Relaxed structures: Ni2GeSi

Films of Ni2GeSi with (100) faces were cut to different thicknesses. Each has the bulk's composition, and bare surfaces. The in-plane lattice was held at the bulk's, and all atoms relaxed.

Ni2GeSi (P21), relaxed in LDA:
{"group": "P2_1", "cell": {"a": 4.546, "b": 4.475, "c": 4.561, "beta": 91.38}, "sites": [["Ge", "2a", 0.153, 0.652, 0.5931], ["Ni", "2a", 0.153, 0.8597, 0.0907], ["Ni", "2a", 0.3676, 0.1442, 0.6082], ["Si", "2a", 0.3464, 0.3442, 0.086]]}

The (100) surface of Ni2GeSi (P21), 4.5 Å film, relaxed in LDA:
8
Lattice="4.4746 0 0 0 4.5608 0 0 0 16.1541" pbc="T T F"
Ge 1.551 1.83 6.498
Ni 0.647 4.154 6.847
Si 2.91 4.115 7.224
Ni 3.841 1.888 7.382
Ni 1.604 2.782 8.772
Si 0.673 0.556 8.93
Ni 2.884 0.517 9.307
Ge 3.788 2.84 9.656

The (100) surface of Ni2GeSi (P21), 4.5 Å film, relaxed in r2SCAN:
8
Lattice="4.5145 0 0 0 4.62 0 0 0 16.1541" pbc="T T F"
Ge 1.572 1.847 6.477
Ni 0.648 4.21 6.826
Si 2.932 4.164 7.234
Ni 3.878 1.916 7.379
Ni 1.621 2.816 8.775
Si 0.675 0.567 8.921
Ni 2.905 0.522 9.328
Ge 3.829 2.884 9.677

The (100) surface of Ni2GeSi (P21), 9.1 Å film, relaxed in LDA:
16
Lattice="4.4746 0 0 0 4.5608 0 0 0 20.6988" pbc="T T F"
Ge 1.445 1.879 6.354
Ni 0.585 4.098 6.801
Si 2.845 4.148 7.166
Ni 3.785 1.765 7.503
Ni 1.647 2.809 8.749
Si 0.815 0.536 8.773
Ge 3.838 2.83 9.575
Ni 2.938 0.547 9.758
Ni 0.701 4.233 10.941
Ge 1.601 1.951 11.123
Ni 3.884 1.972 11.95
Si 3.052 4.245 11.926
Ni 1.548 3.016 13.195
Si 0.608 0.632 13.533
Ni 2.822 0.683 13.897
Ge 3.682 2.901 14.345

The (100) surface of Ni2GeSi (P21), 9.1 Å film, relaxed in r2SCAN:
16
Lattice="4.5145 0 0 0 4.62 0 0 0 20.6988" pbc="T T F"
Ge 1.471 1.913 6.312
Ni 0.577 4.161 6.764
Si 2.857 4.224 7.16
Ni 3.83 1.792 7.484
Ni 1.661 2.847 8.731
Si 0.827 0.545 8.751
Ge 3.875 2.869 9.573
Ni 2.959 0.547 9.753
Ni 0.702 4.295 10.946
Ge 1.618 1.974 11.126
Si 3.084 4.298 11.948
Ni 3.919 1.996 11.967
Ni 1.572 3.051 13.214
Si 0.6 0.619 13.539
Ni 2.835 0.682 13.935
Ge 3.728 2.93 14.387

The (100) surface of Ni2GeSi (P21), 13.6 Å film, relaxed in LDA:
24
Lattice="4.4746 0 0 0 4.5608 0 0 0 25.2435" pbc="T T F"
Ge 1.426 1.883 6.37
Ni 0.554 4.089 6.831
Si 2.815 4.155 7.161
Ni 3.761 1.767 7.515
Si 0.797 0.552 8.785
Ni 1.632 2.833 8.771
Ge 3.831 2.856 9.578
Ni 2.935 0.553 9.754
Ni 0.686 4.254 11.023
Ge 1.577 1.991 11.057
Si 2.989 4.303 11.938
Ni 3.842 1.929 12.03
Ni 1.605 2.962 13.213
Si 0.752 0.587 13.305
Ni 2.923 0.637 14.22
Ge 3.815 2.899 14.187
Ni 0.698 4.337 15.489
Ge 1.594 2.035 15.666
Ni 3.87 2.057 16.472
Si 3.035 4.338 16.458
Ni 1.524 3.124 17.729
Si 0.578 0.736 18.083
Ni 2.792 0.801 18.412
Ge 3.664 3.008 18.874

The (100) surface of Ni2GeSi (P21), 13.6 Å film, relaxed in r2SCAN:
24
Lattice="4.5145 0 0 0 4.62 0 0 0 25.2435" pbc="T T F"
Ge 1.455 1.919 6.302
Ni 0.548 4.155 6.772
Si 2.828 4.235 7.139
Ni 3.81 1.798 7.475
Si 0.81 0.563 8.739
Ni 1.646 2.869 8.733
Ge 3.866 2.894 9.555
Ni 2.955 0.554 9.724
Ge 1.593 2.01 11.041
Ni 0.683 4.308 11.004
Si 3.011 4.367 11.936
Ni 3.882 1.948 12.034
Ni 1.625 3.006 13.21
Si 0.754 0.587 13.307
Ni 2.94 0.646 14.24
Ge 3.85 2.944 14.202
Ni 0.698 4.4 15.519
Ge 1.609 2.06 15.689
Ni 3.903 2.085 16.51
Si 3.068 4.391 16.505
Ni 1.553 3.156 17.769
Si 0.57 0.719 18.105
Ni 2.805 0.799 18.472
Ge 3.712 3.035 18.941

The (100) surface of Ni2GeSi (P21), 18.2 Å film, relaxed in LDA:
32
Lattice="4.4746 0 0 0 4.5608 0 0 0 29.7883" pbc="T T F"
Ge 1.419 1.895 6.388
Ni 0.545 4.1 6.855
Si 2.805 4.172 7.191
Ni 3.753 1.782 7.532
Si 0.789 0.567 8.804
Ni 1.627 2.842 8.796
Ge 3.827 2.864 9.597
Ni 2.927 0.563 9.766
Ni 0.679 4.264 11.036
Ge 1.572 2 11.082
Si 2.982 4.314 11.944
Ni 3.835 1.947 12.057
Ni 1.582 2.99 13.238
Si 0.738 0.601 13.317
Ni 2.922 0.635 14.214
Ge 3.794 2.924 14.218
Ge 1.557 2.077 15.571
Ni 0.685 4.365 15.574
Si 2.975 4.4 16.471
Ni 3.82 2.01 16.551
Ni 1.598 3.054 17.732
Si 0.745 0.687 17.844
Ge 3.809 3.001 18.706
Ni 2.916 0.736 18.752
Ni 0.69 4.438 20.022
Ge 1.589 2.136 20.191
Ni 3.865 2.159 20.993
Si 3.026 4.434 20.984
Ni 1.516 3.219 22.257
Si 0.568 0.828 22.597
Ni 2.782 0.901 22.933
Ge 3.657 3.106 23.4

The (100) surface of Ni2GeSi (P21), 18.2 Å film, relaxed in r2SCAN:
32
Lattice="4.5145 0 0 0 4.62 0 0 0 29.7883" pbc="T T F"
Ge 1.449 1.922 6.301
Ni 0.54 4.157 6.773
Si 2.819 4.241 7.142
Ni 3.802 1.803 7.47
Si 0.802 0.569 8.737
Ni 1.641 2.868 8.734
Ge 3.862 2.901 9.55
Ni 2.946 0.56 9.718
Ge 1.588 2.017 11.045
Ni 0.675 4.317 10.995
Si 3.003 4.378 11.923
Ni 3.875 1.968 12.037
Ni 1.605 3.032 13.215
Si 0.741 0.6 13.295
Ni 2.939 0.647 14.212
Ge 3.831 2.967 14.21
Ge 1.574 2.098 15.578
Ni 0.682 4.419 15.576
Si 2.998 4.465 16.494
Ni 3.862 2.034 16.573
Ni 1.617 3.097 17.751
Si 0.746 0.687 17.865
Ge 3.845 3.048 18.743
Ni 2.932 0.749 18.793
Ni 0.689 4.505 20.071
Ge 1.604 2.165 20.238
Ni 3.898 2.197 21.054
Si 3.059 4.496 21.051
Ni 1.545 3.262 22.318
Si 0.562 0.824 22.646
Ni 2.797 0.908 23.015
Ge 3.706 3.144 23.487
